Relaxed structures: ScB2

In ScB2, every B atom was replaced by Al or Ga. Each began in the structure of ScB2, and the atoms and the lattice relaxed within its symmetry.

ScB2 (P6/mmm), relaxed in r2SCAN (VASP):
{"group": "P6/mmm", "cell": {"a": 3.147, "c": 3.533}, "sites": [["B", "2d", "1/3", "2/3", 0.5], ["Sc", "1a", 0, 0, 0]]}

ScB2 (P6/mmm), relaxed in LDA (GPAW):
{"group": "P6/mmm", "cell": {"a": 3.097, "c": 3.449}, "sites": [["B", "2d", "1/3", "2/3", 0.5], ["Sc", "1a", 0, 0, 0]]}

ScB2 (P6/mmm), relaxed in revTPSS (VASP):
{"group": "P6/mmm", "cell": {"a": 3.137, "c": 3.499}, "sites": [["B", "2d", "1/3", "2/3", 0.5], ["Sc", "1a", 0, 0, 0]]}

ScB2 (P6/mmm), relaxed in TM (VASP):
{"group": "P6/mmm", "cell": {"a": 3.134, "c": 3.501}, "sites": [["B", "2d", "1/3", "2/3", 0.5], ["Sc", "1a", 0, 0, 0]]}

ScAl2 (P6/mmm), relaxed in r2SCAN (VASP):
{"group": "P6/mmm", "cell": {"a": 4.452, "c": 3.191}, "sites": [["Al", "2d", "1/3", "2/3", 0.5], ["Sc", "1a", 0, 0, 0]]}

ScAl2 (P6/mmm), relaxed in LDA (GPAW):
{"group": "P6/mmm", "cell": {"a": 4.4, "c": 3.122}, "sites": [["Al", "2d", "1/3", "2/3", 0.5], ["Sc", "1a", 0, 0, 0]]}

ScAl2 (P6/mmm), relaxed in revTPSS (VASP):
{"group": "P6/mmm", "cell": {"a": 4.457, "c": 3.151}, "sites": [["Al", "2d", "1/3", "2/3", 0.5], ["Sc", "1a", 0, 0, 0]]}

ScAl2 (P6/mmm), relaxed in TM (VASP):
{"group": "P6/mmm", "cell": {"a": 4.445, "c": 3.149}, "sites": [["Al", "2d", "1/3", "2/3", 0.5], ["Sc", "1a", 0, 0, 0]]}

ScGa2 (P6/mmm), unstable to distortion according to a learned potential, relaxed in r2SCAN (VASP):
{"group": "P6/mmm", "cell": {"a": 4.276, "c": 3.317}, "sites": [["Ga", "2d", "1/3", "2/3", 0.5], ["Sc", "1a", 0, 0, 0]]}

ScGa2 (P6/mmm), unstable to distortion according to a learned potential, relaxed in LDA (GPAW):
{"group": "P6/mmm", "cell": {"a": 4.235, "c": 3.208}, "sites": [["Ga", "2d", "1/3", "2/3", 0.5], ["Sc", "1a", 0, 0, 0]]}

ScGa2 (P6/mmm), unstable to distortion according to a learned potential, relaxed in revTPSS (VASP):
{"group": "P6/mmm", "cell": {"a": 4.262, "c": 3.246}, "sites": [["Ga", "2d", "1/3", "2/3", 0.5], ["Sc", "1a", 0, 0, 0]]}

ScGa2 (P6/mmm), unstable to distortion according to a learned potential, relaxed in TM (VASP):
{"group": "P6/mmm", "cell": {"a": 4.261, "c": 3.26}, "sites": [["Ga", "2d", "1/3", "2/3", 0.5], ["Sc", "1a", 0, 0, 0]]}
